Relaxed structures: Zn2Cd3SSe4

Biaxial strain was applied to Zn2Cd3SSe4 in the (001) plane. Positive strain is tensile. Indices refer to the conventional cell of the ordered crystal (Imm2). The atoms and the rest of the lattice relaxed, so that the only stress is the imposed one.

Zn2Cd3SSe4 (Imm2), relaxed in HSE06 (our DFT code):
{"group": "Imm2", "cell": {"a": 4.169, "b": 20.959, "c": 5.915}, "sites": [["Cd", "2b", 0, 0.5, 0.9814], ["Cd", "4d", 0, 0.1027, 0.0054], ["S", "2a", 0, 0, 0.2348], ["Se", "4d", 0, 0.205, 0.2725], ["Se", "4d", 0, 0.3953, 0.2321], ["Zn", "4d", 0, 0.2962, 0.0069]]}

Zn2Cd3SSe4 (Imm2), -0.75% biaxial strain in the (001) plane, relaxed in HSE06 (our DFT code):
{"group": "Imm2", "cell": {"a": 4.137, "b": 20.802, "c": 5.972}, "sites": [["Cd", "2b", 0, 0.5, 0.9816], ["Cd", "4d", 0, 0.1028, 0.0054], ["S", "2a", 0, 0, 0.2349], ["Se", "4d", 0, 0.205, 0.2724], ["Se", "4d", 0, 0.3953, 0.2322], ["Zn", "4d", 0, 0.2962, 0.0067]]}

Zn2Cd3SSe4 (Imm2), -0.75% biaxial strain in the (001) plane, relaxed in PBEsol (our DFT code):
{"group": "Imm2", "cell": {"a": 4.091, "b": 20.584, "c": 5.908}, "sites": [["Cd", "2b", 0, 0.5, 0.9816], ["Cd", "4d", 0, 0.103, 0.0061], ["S", "2a", 0, 0, 0.2341], ["Se", "4d", 0, 0.2053, 0.2734], ["Se", "4d", 0, 0.395, 0.2313], ["Zn", "4d", 0, 0.296, 0.0064]]}

Zn2Cd3SSe4 (Imm2), -0.75% biaxial strain in the (001) plane, relaxed in r2SCAN (our DFT code):
{"group": "Imm2", "cell": {"a": 4.12, "b": 20.758, "c": 5.95}, "sites": [["Cd", "2b", 0, 0.5, 0.9817], ["Cd", "4d", 0, 0.1034, 0.006], ["S", "2a", 0, 0, 0.233], ["Se", "4d", 0, 0.2056, 0.2741], ["Se", "4d", 0, 0.3949, 0.2306], ["Zn", "4d", 0, 0.296, 0.007]]}

Zn2Cd3SSe4 (Imm2), +0.75% biaxial strain in the (001) plane, relaxed in HSE06 (our DFT code):
{"group": "Imm2", "cell": {"a": 4.2, "b": 21.116, "c": 5.857}, "sites": [["Cd", "2b", 0, 0.5, 0.0189], ["Cd", "4d", 0, 0.1027, 0.9945], ["S", "2a", 0, 0, 0.7652], ["Se", "4d", 0, 0.205, 0.7274], ["Se", "4d", 0, 0.3953, 0.7681], ["Zn", "4d", 0, 0.2963, 0.993]]}

Zn2Cd3SSe4 (Imm2), +0.75% biaxial strain in the (001) plane, relaxed in PBEsol (our DFT code):
{"group": "Imm2", "cell": {"a": 4.153, "b": 20.895, "c": 5.789}, "sites": [["Cd", "2b", 0, 0.5, 0.0188], ["Cd", "4d", 0, 0.1029, 0.9938], ["S", "2a", 0, 0, 0.766], ["Se", "4d", 0, 0.2052, 0.7264], ["Se", "4d", 0, 0.395, 0.769], ["Zn", "4d", 0, 0.2961, 0.9934]]}

Zn2Cd3SSe4 (Imm2), +0.75% biaxial strain in the (001) plane, relaxed in r2SCAN (our DFT code):
{"group": "Imm2", "cell": {"a": 4.182, "b": 21.072, "c": 5.831}, "sites": [["Cd", "2b", 0, 0.5, 0.0187], ["Cd", "4d", 0, 0.1033, 0.9937], ["S", "2a", 0, 0, 0.7672], ["Se", "4d", 0, 0.2056, 0.7258], ["Se", "4d", 0, 0.3948, 0.7697], ["Zn", "4d", 0, 0.296, 0.9928]]}

Zn2Cd3SSe4 (Imm2), +1.5% biaxial strain in the (001) plane, relaxed in HSE06 (our DFT code):
{"group": "Imm2", "cell": {"a": 4.231, "b": 21.273, "c": 5.798}, "sites": [["Cd", "2b", 0, 0.5, 0.0192], ["Cd", "4d", 0, 0.1027, 0.9945], ["S", "2a", 0, 0, 0.7653], ["Se", "4d", 0, 0.2049, 0.7273], ["Se", "4d", 0, 0.3953, 0.7682], ["Zn", "4d", 0, 0.2963, 0.9928]]}

Zn2Cd3SSe4 (Imm2), +1.5% biaxial strain in the (001) plane, relaxed in PBEsol (our DFT code):
{"group": "Imm2", "cell": {"a": 4.184, "b": 21.05, "c": 5.729}, "sites": [["Cd", "2b", 0, 0.5, 0.9809], ["Cd", "4d", 0, 0.1029, 0.0063], ["S", "2a", 0, 0, 0.2339], ["Se", "4d", 0, 0.2052, 0.2737], ["Se", "4d", 0, 0.395, 0.2308], ["Zn", "4d", 0, 0.2961, 0.0068]]}

Zn2Cd3SSe4 (Imm2), +1.5% biaxial strain in the (001) plane, relaxed in r2SCAN (our DFT code):
{"group": "Imm2", "cell": {"a": 4.213, "b": 21.228, "c": 5.77}, "sites": [["Cd", "2b", 0, 0.5, 0.019], ["Cd", "4d", 0, 0.1033, 0.9937], ["S", "2a", 0, 0, 0.7673], ["Se", "4d", 0, 0.2055, 0.7257], ["Se", "4d", 0, 0.3948, 0.7699], ["Zn", "4d", 0, 0.2961, 0.9926]]}

Zn2Cd3SSe4 (Imm2), +1.5% biaxial strain in the (001) plane, relaxed in vdW-DF2 (SIESTA):
{"group": "Imm2", "cell": {"a": 4.397, "b": 22.062, "c": 6.016}, "sites": [["Cd", "2b", 0, 0.5, 0.9806], ["Cd", "4d", 0, 0.1021, 0.0047], ["S", "2a", 0, 0, 0.2361], ["Se", "4d", 0, 0.2046, 0.2723], ["Se", "4d", 0, 0.3955, 0.2323], ["Zn", "4d", 0, 0.2962, 0.0075]]}

Zn2Cd3SSe4 (Imm2), +1.5% biaxial strain in the (001) plane, other dimensions held, relaxed in HSE06 (our DFT code):
{"group": "Imm2", "cell": {"a": 4.231, "b": 21.273, "c": 5.915}, "sites": [["Cd", "2b", 0, 0.5, 0.9808], ["Cd", "4d", 0, 0.1026, 0.005], ["S", "2a", 0, 0, 0.2351], ["Se", "4d", 0, 0.2049, 0.2722], ["Se", "4d", 0, 0.3954, 0.2322], ["Zn", "4d", 0, 0.2963, 0.0076]]}

Zn2Cd3SSe4 (Imm2), +1.5% biaxial strain in the (001) plane, other dimensions held, relaxed in PBEsol (our DFT code):
{"group": "Imm2", "cell": {"a": 4.184, "b": 21.05, "c": 5.849}, "sites": [["Cd", "2b", 0, 0.5, 0.9808], ["Cd", "4d", 0, 0.1028, 0.0057], ["S", "2a", 0, 0, 0.2344], ["Se", "4d", 0, 0.2051, 0.2732], ["Se", "4d", 0, 0.3951, 0.2313], ["Zn", "4d", 0, 0.2961, 0.0072]]}

Zn2Cd3SSe4 (Imm2), +1.5% biaxial strain in the (001) plane, other dimensions held, relaxed in r2SCAN (our DFT code):
{"group": "Imm2", "cell": {"a": 4.213, "b": 21.228, "c": 5.892}, "sites": [["Cd", "2b", 0, 0.5, 0.9809], ["Cd", "4d", 0, 0.1032, 0.0057], ["S", "2a", 0, 0, 0.2333], ["Se", "4d", 0, 0.2054, 0.2738], ["Se", "4d", 0, 0.3949, 0.2306], ["Zn", "4d", 0, 0.2961, 0.0078]]}
